Relaxed structures: BaLaNi2Bi2

In BaLaNi2Bi2, every Ni atom was replaced by Cu or Pt. Each began in the structure of BaLaNi2Bi2, and the atoms and the lattice relaxed within its symmetry.

BaLaNi2Bi2 (P-3m1), relaxed in optPBE-vdW (VASP):
{"group": "P-3m1", "cell": {"a": 4.572, "c": 9.261}, "sites": [["Ba", "1a", 0, 0, 0], ["Bi", "2d", "1/3", "2/3", 0.7373], ["La", "1b", 0, 0, 0.5], ["Ni", "2d", "1/3", "2/3", 0.2927]]}

BaLaCu2Bi2 (P-3m1), relaxed in PBEsol (our DFT code):
{"group": "P-3m1", "cell": {"a": 4.56, "c": 9.119}, "sites": [["Ba", "1a", 0, 0, 0], ["Bi", "2d", "1/3", "2/3", 0.7393], ["Cu", "2d", "1/3", "2/3", 0.3025], ["La", "1b", 0, 0, 0.5]]}

BaLaCu2Bi2 (P-3m1), relaxed in optPBE-vdW (VASP):
{"group": "P-3m1", "cell": {"a": 4.678, "c": 9.217}, "sites": [["Ba", "1a", 0, 0, 0], ["Bi", "2d", "1/3", "2/3", 0.7409], ["Cu", "2d", "1/3", "2/3", 0.3048], ["La", "1b", 0, 0, 0.5]]}

BaLaCu2Bi2 (P-3m1), relaxed in HSE06 (our DFT code):
{"group": "P-3m1", "cell": {"a": 4.637, "c": 9.205}, "sites": [["Ba", "1a", 0, 0, 0], ["Bi", "2d", "1/3", "2/3", 0.7373], ["Cu", "2d", "1/3", "2/3", 0.2983], ["La", "1b", 0, 0, 0.5]]}

BaLaPt2Bi2 (P-3m1), relaxed in PBEsol (our DFT code):
{"group": "P-3m1", "cell": {"a": 4.668, "c": 8.94}, "sites": [["Ba", "1a", 0, 0, 0], ["Bi", "2d", "1/3", "2/3", 0.7468], ["La", "1b", 0, 0, 0.5], ["Pt", "2d", "1/3", "2/3", 0.3014]]}

BaLaPt2Bi2 (P-3m1), relaxed in optPBE-vdW (VASP):
{"group": "P-3m1", "cell": {"a": 4.752, "c": 9.143}, "sites": [["Ba", "1a", 0, 0, 0], ["Bi", "2d", "1/3", "2/3", 0.7489], ["La", "1b", 0, 0, 0.5], ["Pt", "2d", "1/3", "2/3", 0.3034]]}

BaLaPt2Bi2 (P-3m1), relaxed in HSE06 (our DFT code):
{"group": "P-3m1", "cell": {"a": 4.678, "c": 9.208}, "sites": [["Ba", "1a", 0, 0, 0], ["Bi", "2d", "1/3", "2/3", 0.7449], ["La", "1b", 0, 0, 0.5], ["Pt", "2d", "1/3", "2/3", 0.2967]]}

BaLaPt2Bi2 (P-3m1), held on the lattice of BaLaNi2Bi2, relaxed in r2SCAN (our DFT code):
{"group": "P-3m1", "cell": {"a": 4.51, "c": 9.335}, "sites": [["Ba", "1a", 0, 0, 0], ["Bi", "2d", "1/3", "2/3", 0.7535], ["La", "1b", 0, 0, 0.5], ["Pt", "2d", "1/3", "2/3", 0.3034]]}

BaLaPt2Bi2 (P-3m1), held on the lattice of BaLaNi2Bi2, relaxed in PBEsol (our DFT code):
{"group": "P-3m1", "cell": {"a": 4.476, "c": 9.12}, "sites": [["Ba", "1a", 0, 0, 0], ["Bi", "2d", "1/3", "2/3", 0.7556], ["La", "1b", 0, 0, 0.5], ["Pt", "2d", "1/3", "2/3", 0.3058]]}

BaLaPt2Bi2 (P-3m1), held on the lattice of BaLaNi2Bi2, relaxed in optPBE-vdW (VASP):
{"group": "P-3m1", "cell": {"a": 4.572, "c": 9.262}, "sites": [["Ba", "1a", 0, 0, 0], ["Bi", "2d", "1/3", "2/3", 0.7553], ["La", "1b", 0, 0, 0.5], ["Pt", "2d", "1/3", "2/3", 0.3063]]}

BaLaPt2Bi2 (P-3m1), held on the lattice of BaLaNi2Bi2, relaxed in HSE06 (our DFT code):
{"group": "P-3m1", "cell": {"a": 4.516, "c": 9.233}, "sites": [["Ba", "1a", 0, 0, 0], ["Bi", "2d", "1/3", "2/3", 0.7514], ["La", "1b", 0, 0, 0.5], ["Pt", "2d", "1/3", "2/3", 0.3003]]}
